Relaxed structures: Mg4Zn3CdSe8

A uniaxial stress strained Mg4Zn3CdSe8 along [001]. Positive strain is tensile. Indices refer to the conventional cell of the ordered crystal (C2). On the tetragonal axes of the simpler crystal in which Cd and Zn aren't told apart, [001] is of the type <110>. The atoms and the rest of the lattice relaxed, so that the only stress is the imposed one.

Mg4Zn3CdSe8 (C2), +1.5% uniaxial strain along [001], relaxed in HSE06 (VASP):
{"group": "C2", "cell": {"a": 8.317, "b": 11.622, "c": 8.445, "beta": 90.0}, "sites": [["Cd", "2a", 0, 0.9996, 0], ["Mg", "2a", 0, 0.4991, 0], ["Mg", "2b", 0, 0.9997, 0.5], ["Mg", "4c", 0.249, 0.2489, 0.254], ["Se", "4c", 0.0061, 0.8701, 0.2567], ["Se", "4c", 0.0071, 0.3755, 0.7428], ["Se", "4c", 0.2441, 0.6234, 0.4933], ["Se", "4c", 0.2443, 0.6339, 0.0075], ["Zn", "2b", 0, 0.4989, 0.5], ["Zn", "4c", 0.2498, 0.2496, 0.7449]]}

Mg4Zn3CdSe8 (C2), +1.5% uniaxial strain along [001], relaxed in PBEsol (VASP):
{"group": "C2", "cell": {"a": 8.274, "b": 11.536, "c": 8.4, "beta": 90.01}, "sites": [["Cd", "2a", 0, 0.9999, 0], ["Mg", "2a", 0, 0.4984, 0], ["Mg", "2b", 0, 0.0001, 0.5], ["Mg", "4c", 0.2486, 0.2488, 0.2543], ["Se", "4c", 0.0075, 0.8699, 0.2555], ["Se", "4c", 0.0092, 0.3755, 0.7407], ["Se", "4c", 0.2421, 0.6232, 0.4913], ["Se", "4c", 0.2452, 0.6345, 0.0094], ["Zn", "2b", 0, 0.4988, 0.5], ["Zn", "4c", 0.2499, 0.2496, 0.7446]]}

Mg4Zn3CdSe8 (C2), +1.5% uniaxial strain along [001], relaxed in r2SCAN (VASP):
{"group": "C2", "cell": {"a": 8.294, "b": 11.594, "c": 8.417, "beta": 90.01}, "sites": [["Cd", "2a", 0, 0.9994, 0], ["Mg", "2a", 0, 0.4991, 0], ["Mg", "2b", 0, 0.9998, 0.5], ["Mg", "4c", 0.2484, 0.2488, 0.2542], ["Se", "4c", 0.0063, 0.8695, 0.2572], ["Se", "4c", 0.0081, 0.3756, 0.742], ["Se", "4c", 0.2436, 0.6231, 0.4926], ["Se", "4c", 0.2442, 0.6346, 0.0083], ["Zn", "2b", 0, 0.4989, 0.5], ["Zn", "4c", 0.25, 0.2498, 0.7443]]}

Mg4Zn3CdSe8 (C2), +3% uniaxial strain along [001], relaxed in HSE06 (VASP):
{"group": "C2", "cell": {"a": 8.32, "b": 11.498, "c": 8.57, "beta": 90.0}, "sites": [["Cd", "2a", 0, 0.9987, 0], ["Mg", "2a", 0, 0.4983, 0], ["Mg", "2b", 0, 0.9988, 0.5], ["Mg", "4c", 0.249, 0.2479, 0.254], ["Se", "4c", 0.0059, 0.8707, 0.2565], ["Se", "4c", 0.0069, 0.3762, 0.7425], ["Se", "4c", 0.2443, 0.624, 0.4929], ["Se", "4c", 0.2443, 0.6347, 0.0075], ["Zn", "2b", 0, 0.4987, 0.5], ["Zn", "4c", 0.2497, 0.2493, 0.7452]]}

Mg4Zn3CdSe8 (C2), +3% uniaxial strain along [001], relaxed in PBEsol (VASP):
{"group": "C2", "cell": {"a": 8.278, "b": 11.405, "c": 8.524, "beta": 90.01}, "sites": [["Cd", "2a", 0, 0.9991, 0], ["Mg", "2a", 0, 0.4975, 0], ["Mg", "2b", 0, 0.9991, 0.5], ["Mg", "4c", 0.2486, 0.2476, 0.2541], ["Se", "4c", 0.0073, 0.8705, 0.2552], ["Se", "4c", 0.0089, 0.3761, 0.7404], ["Se", "4c", 0.2423, 0.6239, 0.491], ["Se", "4c", 0.2451, 0.6353, 0.0097], ["Zn", "2b", 0, 0.4985, 0.5], ["Zn", "4c", 0.2498, 0.2493, 0.7447]]}

Mg4Zn3CdSe8 (C2), +3% uniaxial strain along [001], relaxed in r2SCAN (VASP):
{"group": "C2", "cell": {"a": 8.3, "b": 11.464, "c": 8.541, "beta": 90.01}, "sites": [["Cd", "2a", 0, 0.9986, 0], ["Mg", "2a", 0, 0.4983, 0], ["Mg", "2b", 0, 0.9992, 0.5], ["Mg", "4c", 0.2486, 0.2481, 0.2547], ["Se", "4c", 0.0065, 0.8703, 0.2569], ["Se", "4c", 0.0079, 0.3761, 0.7418], ["Se", "4c", 0.2435, 0.6239, 0.4917], ["Se", "4c", 0.2441, 0.6353, 0.0078], ["Zn", "2b", 0, 0.4984, 0.5], ["Zn", "4c", 0.2499, 0.2491, 0.7456]]}

Mg4Zn3CdSe8 (C2), +4.5% uniaxial strain along [001], relaxed in HSE06 (VASP):
{"group": "C2", "cell": {"a": 8.324, "b": 11.369, "c": 8.695, "beta": 90.0}, "sites": [["Cd", "2a", 0, 0.9979, 0], ["Mg", "2a", 0, 0.4975, 0], ["Mg", "2b", 0, 0.9979, 0.5], ["Mg", "4c", 0.2489, 0.2469, 0.2539], ["Se", "4c", 0.0057, 0.8713, 0.2563], ["Se", "4c", 0.0067, 0.3768, 0.7423], ["Se", "4c", 0.2443, 0.6354, 0.0077], ["Se", "4c", 0.2444, 0.6247, 0.4926], ["Zn", "2b", 0, 0.4985, 0.5], ["Zn", "4c", 0.2496, 0.249, 0.7454]]}

Mg4Zn3CdSe8 (C2), +4.5% uniaxial strain along [001], relaxed in PBEsol (VASP):
{"group": "C2", "cell": {"a": 8.283, "b": 11.267, "c": 8.648, "beta": 90.01}, "sites": [["Cd", "2a", 0, 0.9984, 0], ["Mg", "2a", 0, 0.4966, 0], ["Mg", "2b", 0, 0.9981, 0.5], ["Mg", "4c", 0.2485, 0.2464, 0.2538], ["Se", "4c", 0.0071, 0.8712, 0.2548], ["Se", "4c", 0.0087, 0.3768, 0.7401], ["Se", "4c", 0.2425, 0.6246, 0.4907], ["Se", "4c", 0.245, 0.6361, 0.0101], ["Zn", "2b", 0, 0.4983, 0.5], ["Zn", "4c", 0.2497, 0.2491, 0.7447]]}

Mg4Zn3CdSe8 (C2), +4.5% uniaxial strain along [001], relaxed in r2SCAN (VASP):
{"group": "C2", "cell": {"a": 8.306, "b": 11.332, "c": 8.666, "beta": 90.01}, "sites": [["Cd", "2a", 0, 0.9977, 0], ["Mg", "2a", 0, 0.4974, 0], ["Mg", "2b", 0, 0.9983, 0.5], ["Mg", "4c", 0.2487, 0.2468, 0.2549], ["Se", "4c", 0.0062, 0.8709, 0.2566], ["Se", "4c", 0.0075, 0.3768, 0.7416], ["Se", "4c", 0.2438, 0.6246, 0.491], ["Se", "4c", 0.2441, 0.6359, 0.0076], ["Zn", "2b", 0, 0.4985, 0.5], ["Zn", "4c", 0.2496, 0.2491, 0.7465]]}

Mg4Zn3CdSe8 (C2), +4.5% uniaxial strain along [001], other dimensions held, relaxed in HSE06 (VASP):
{"group": "C2", "cell": {"a": 8.315, "b": 11.741, "c": 8.695, "beta": 90.0}, "sites": [["Cd", "2a", 0, 0.9979, 0], ["Mg", "2a", 0, 0.4984, 0], ["Mg", "2b", 0, 0.9977, 0.5], ["Mg", "4c", 0.2489, 0.2473, 0.254], ["Se", "4c", 0.0059, 0.8711, 0.256], ["Se", "4c", 0.0068, 0.3767, 0.7423], ["Se", "4c", 0.2446, 0.6246, 0.4924], ["Se", "4c", 0.2448, 0.6348, 0.0076], ["Zn", "2b", 0, 0.4987, 0.5], ["Zn", "4c", 0.2497, 0.2491, 0.7456]]}

Mg4Zn3CdSe8 (C2), +4.5% uniaxial strain along [001], other dimensions held, relaxed in PBEsol (VASP):
{"group": "C2", "cell": {"a": 8.274, "b": 11.659, "c": 8.648, "beta": 90.01}, "sites": [["Cd", "2a", 0, 0.9983, 0], ["Mg", "2a", 0, 0.4978, 0], ["Mg", "2b", 0, 0.9977, 0.5], ["Mg", "4c", 0.2485, 0.2469, 0.2539], ["Se", "4c", 0.0073, 0.871, 0.2546], ["Se", "4c", 0.0088, 0.3768, 0.7401], ["Se", "4c", 0.2426, 0.6245, 0.4906], ["Se", "4c", 0.2458, 0.6355, 0.0102], ["Zn", "2b", 0, 0.4985, 0.5], ["Zn", "4c", 0.2497, 0.2492, 0.7447]]}

Mg4Zn3CdSe8 (C2), +4.5% uniaxial strain along [001], other dimensions held, relaxed in r2SCAN (VASP):
{"group": "C2", "cell": {"a": 8.292, "b": 11.714, "c": 8.666, "beta": 90.01}, "sites": [["Cd", "2a", 0, 0.9977, 0], ["Mg", "2a", 0, 0.4983, 0], ["Mg", "2b", 0, 0.9977, 0.5], ["Mg", "4c", 0.2484, 0.2471, 0.2545], ["Se", "4c", 0.0061, 0.8706, 0.2564], ["Se", "4c", 0.0077, 0.3769, 0.7416], ["Se", "4c", 0.2441, 0.6244, 0.4913], ["Se", "4c", 0.2448, 0.6354, 0.0082], ["Zn", "2b", 0, 0.4988, 0.5], ["Zn", "4c", 0.2498, 0.2494, 0.7459]]}
